Orthorhombic Fe4STe3 from first principles

The starting structure is that of Fe4SeTe3 (Pmm2), with Se replaced by S.

Structure relaxed by PBE+D3(BJ) in the program VASP. Also run on that structure: r2SCAN (VASP).

Computing times, on virtual CPUs of a shared server
Method | k-points | One run
PBE+D3(BJ) (VASP) | 11×5×6 | 2.4 min on 8 CPUs
r2SCAN (VASP) | 11×5×6 | 6.6 min on 6 CPUs
One run is the wall time to compute the 8-atom cell from scratch, at fixed geometry with those k-points, plus any analysis of its bands, orbitals and charges, which differs between methods.

The density of states is a broadened average over interpolated bands, and can be 20% or more from the value at the Fermi level itself. The formation energy's elemental references include the S8 molecule. Bulk Fe4STe3 was computed with parallel spins. At its relaxed geometry under PBE+D3(BJ), one antiparallel start ends about 35 meV per magnetic atom higher, and no other order was tried. The k-mesh alone can make changes of about 3% in the density of states, so its trend here is hardly resolved.

{"space_group": "Pmm2 (No. 25)", "abc_angstrom": [3.556, 7.12, 6.066], "angles": [90, 90, 90], "sites": [["S", "1a", 0, 0, 0.7564], ["Fe", "1c", 0.5, 0, 0.9819], ["Fe", "1d", 0.5, 0.5, 0.999], ["Fe", "2g", 0, 0.2429, 0.9905], ["Te", "1b", 0, 0.5, 0.695], ["Te", "2h", 0.5, 0.2434, 0.2934]]}

Property | PBE+D3(BJ) | r2SCAN
Formation energy (eV/atom) | −0.153 | n/a
Spin moment per atom (μB) | 0.89 | 1.20
Volume per atom (Å³) | 19.20 | n/a
Density of states at E_F (states/eV per atom) | 0.68 | 0.62

It has no band gap in PBE+D3(BJ), and the states at the Fermi level are mainly Fe d. LDA in the program GPAW has no result, as it didn't converge within the allowed steps. Local-orbital LDA in the program CP2K has no result, as it didn't converge within the allowed steps.

A sample of this composition has been made, with a cell that fits P4/nmm (Maheshwari et al., 2018).

In PBE+D3(BJ) another structure, of space group P4mm, lies 21 meV/atom lower.